Relaxed structures: Y3PdAg2

In Y3PdAg2, one Pd atom in 4 was replaced by Ni, Pt or Au. All runs used one cell of 24 atoms, in which the atoms and the lattice relaxed.

Y3PdAg2 (P4/mmm), relaxed in r2SCAN+rVV10:
{"group": "P4/mmm", "cell": {"a": 3.555, "c": 10.768}, "sites": [["Ag", "2h", 0.5, 0.5, 0.1702], ["Pd", "1d", 0.5, 0.5, 0.5], ["Y", "1a", 0, 0, 0], ["Y", "2g", 0, 0, 0.3432]]}

Ni substituting for Pd in Y3PdAg2 (P4/mmm), 1 in 4, relaxed in r2SCAN:
{"group": "I4/mmm", "cell": {"a": 7.102, "c": 21.717}, "sites": [["Ag", "4e", 0, 0, 0.1638], ["Ag", "4e", 0, 0, 0.3352], ["Ag", "8g", 0, 0.5, 0.165], ["Ni", "2b", 0, 0, 0.5], ["Pd", "2a", 0, 0, 0], ["Pd", "4c", 0, 0.5, 0], ["Y", "8f", 0.25, 0.25, 0.25], ["Y", "16m", 0.2471, 0.2471, 0.4227]]}

Ni substituting for Pd in Y3PdAg2 (P4/mmm), 1 in 4, relaxed in PBEsol:
{"group": "I4/mmm", "cell": {"a": 7.012, "c": 21.53}, "sites": [["Ag", "4e", 0, 0, 0.1637], ["Ag", "4e", 0, 0, 0.335], ["Ag", "8g", 0, 0.5, 0.1648], ["Ni", "2b", 0, 0, 0.5], ["Pd", "2a", 0, 0, 0], ["Pd", "4c", 0, 0.5, 0], ["Y", "8f", 0.25, 0.25, 0.25], ["Y", "16m", 0.2471, 0.2471, 0.4226]]}

Ni substituting for Pd in Y3PdAg2 (P4/mmm), 1 in 4, relaxed in r2SCAN+rVV10:
{"group": "I4/mmm", "cell": {"a": 7.068, "c": 21.612}, "sites": [["Ag", "4e", 0, 0, 0.1637], ["Ag", "4e", 0, 0, 0.3352], ["Ag", "8g", 0, 0.5, 0.1649], ["Ni", "2b", 0, 0, 0.5], ["Pd", "2a", 0, 0, 0], ["Pd", "4c", 0, 0.5, 0], ["Y", "8f", 0.25, 0.25, 0.25], ["Y", "16m", 0.2471, 0.2471, 0.4226]]}

Pt substituting for Pd in Y3PdAg2 (P4/mmm), 1 in 4, relaxed in r2SCAN:
{"group": "I4/mmm", "cell": {"a": 7.138, "c": 21.65}, "sites": [["Ag", "4e", 0, 0, 0.1646], ["Ag", "4e", 0, 0, 0.3337], ["Ag", "8g", 0, 0.5, 0.1646], ["Pd", "2a", 0, 0, 0], ["Pd", "4c", 0, 0.5, 0], ["Pt", "2b", 0, 0, 0.5], ["Y", "8f", 0.25, 0.25, 0.25], ["Y", "16m", 0.2484, 0.2484, 0.4221]]}

Pt substituting for Pd in Y3PdAg2 (P4/mmm), 1 in 4, relaxed in PBEsol:
{"group": "I4/mmm", "cell": {"a": 7.052, "c": 21.449}, "sites": [["Ag", "4e", 0, 0, 0.1645], ["Ag", "4e", 0, 0, 0.3339], ["Ag", "8g", 0, 0.5, 0.1647], ["Pd", "2a", 0, 0, 0], ["Pd", "4c", 0, 0.5, 0], ["Pt", "2b", 0, 0, 0.5], ["Y", "8f", 0.25, 0.25, 0.25], ["Y", "16m", 0.2486, 0.2486, 0.422]]}

Pt substituting for Pd in Y3PdAg2 (P4/mmm), 1 in 4, relaxed in r2SCAN+rVV10:
{"group": "I4/mmm", "cell": {"a": 7.104, "c": 21.536}, "sites": [["Ag", "4e", 0, 0, 0.1645], ["Ag", "4e", 0, 0, 0.3339], ["Ag", "8g", 0, 0.5, 0.1646], ["Pd", "2a", 0, 0, 0], ["Pd", "4c", 0, 0.5, 0], ["Pt", "2b", 0, 0, 0.5], ["Y", "8f", 0.25, 0.25, 0.25], ["Y", "16m", 0.2485, 0.2485, 0.4219]]}

Au substituting for Pd in Y3PdAg2 (P4/mmm), 1 in 4, relaxed in r2SCAN:
{"group": "I4/mmm", "cell": {"a": 7.167, "c": 21.637}, "sites": [["Ag", "4e", 0, 0, 0.1661], ["Ag", "4e", 0, 0, 0.3345], ["Ag", "8g", 0, 0.5, 0.1652], ["Au", "2b", 0, 0, 0.5], ["Pd", "2a", 0, 0, 0], ["Pd", "4c", 0, 0.5, 0], ["Y", "8f", 0.25, 0.25, 0.25], ["Y", "16m", 0.248, 0.248, 0.0791]]}

Au substituting for Pd in Y3PdAg2 (P4/mmm), 1 in 4, relaxed in PBEsol:
{"group": "I4/mmm", "cell": {"a": 7.09, "c": 21.378}, "sites": [["Ag", "4e", 0, 0, 0.1661], ["Ag", "4e", 0, 0, 0.3348], ["Ag", "8g", 0, 0.5, 0.1652], ["Au", "2b", 0, 0, 0.5], ["Pd", "2a", 0, 0, 0], ["Pd", "4c", 0, 0.5, 0], ["Y", "8f", 0.25, 0.25, 0.25], ["Y", "16m", 0.2479, 0.2479, 0.0793]]}

Au substituting for Pd in Y3PdAg2 (P4/mmm), 1 in 4, relaxed in r2SCAN+rVV10:
{"group": "I4/mmm", "cell": {"a": 7.133, "c": 21.525}, "sites": [["Ag", "4e", 0, 0, 0.166], ["Ag", "4e", 0, 0, 0.3346], ["Ag", "8g", 0, 0.5, 0.1651], ["Au", "2b", 0, 0, 0.5], ["Pd", "2a", 0, 0, 0], ["Pd", "4c", 0, 0.5, 0], ["Y", "8f", 0.25, 0.25, 0.25], ["Y", "16m", 0.248, 0.248, 0.0792]]}
